Tetragonal HfZrCo2As2 from first principles

This crystal was built from ZrIrAs (F-43m) by replacing 50% of the Zr by Hf in an ordered pattern, then replacing Ir by Co.

The geometry is from HSE06 (our DFT code, 420 eV cutoff) under symmetry constraints. Values from r2SCAN (our DFT code) and PBEsol+U (VASP; U = 3.32 eV on Co d) follow a separate relaxation.

Computing times, on virtual CPUs of a shared AMD EPYC server
Method | k-points | One run
HSE06 (our DFT code) | 6×6×4 | 56 s on 2 CPUs
r2SCAN (our DFT code) | 6×6×4 | 38 s on 1 CPU
PBEsol+U (VASP) | 6×6×4 | not given
r2SCAN+rVV10 (our DFT code) | 6×6×4 | 22 s on 1 CPU
revPBE0 (our DFT code) | 4×4×3 | 64 s on 1 CPU
RPA@r2SCAN (VASP) | n/a | not given
PBEsol+DMFT (w2dynamics) | 10×10×8 | not given
One run is the wall time to compute the 6-atom cell from scratch, at fixed geometry with those k-points, plus any analysis of its bands, orbitals and charges, which differs between methods. Semilocal runs correct the energies, forces and stresses of revPBE0 (our DFT code) for a coarse k-mesh, and a single run's time leaves them out. The RPA's time for a cell covers about twenty starts of its program, on the primitive cell and several k-meshes, which count as one run. DMFT's k-points and times are for primitive cells, which can have fewer atoms, and one run covers its bands and all the iterations of its loop.

The properties listed below are for a state with no moment on Co.

The crystal is tetragonal (P-4m2). Its primitive cell in extended XYZ format, in Å:
6
Lattice="0 -2.8812 2.8812 0 2.8812 2.8812 -5.7626 0 0" pbc="T T T"
As -2.881 0 0
As 0 0 2.881
Hf 0 0 0
Zr -2.881 0 2.881
Co -1.44 1.441 1.441
Co -4.323 -1.441 1.441

At 0 K, HSE06 finds no imaginary vibration at the zone centre. The RPA's numerical error is about 5 meV per atom in a crystal with a clear gap and 15 in one without, or at times three times that, so it doesn't resolve smaller differences. Its formation energies count from magnetic elements whose own energies can be 0.1 to 0.2 eV per atom off. In RPA@r2SCAN (VASP), at the HSE06 geometry, this crystal's formation energy from the elements is −0.842 eV/atom.

Property | Method and value
Band gap (eV) | HSE06 gives 1.88, r2SCAN gives 1.39, PBEsol+U gives 1.24
Formation energy (eV/atom) | HSE06 gives −0.822, r2SCAN gives −0.870
Volume per atom (Å³) | HSE06 gives 15.95, r2SCAN gives 16.15, PBEsol+U gives 15.60
Bulk modulus (GPa) | PBEsol+U gives 175
Harmonic-mean hole mass (m_e) | r2SCAN gives 1.20, PBEsol+U gives 1.20
Shear modulus (GPa) | PBEsol+U gives 93

revPBE0 typically makes a semiconductor's gap 0.6 eV too wide. The hybrid revPBE0 in our DFT code disagrees on the band gap, giving 2.52 eV. Dynamical mean-field theory (PBEsol+DMFT in w2dynamics; U = 7.3 eV and J = 0.88 eV on Co d; a static U of 2 eV on As p) describes the paramagnet at 600 K. Such results depend on U and J, and a gap is typically 0.6 eV off. The paramagnet is an insulator, whose states are 60% Co d just below the gap and 45% just above. It has a gap of about 1.1 eV and no large unscreened d moment.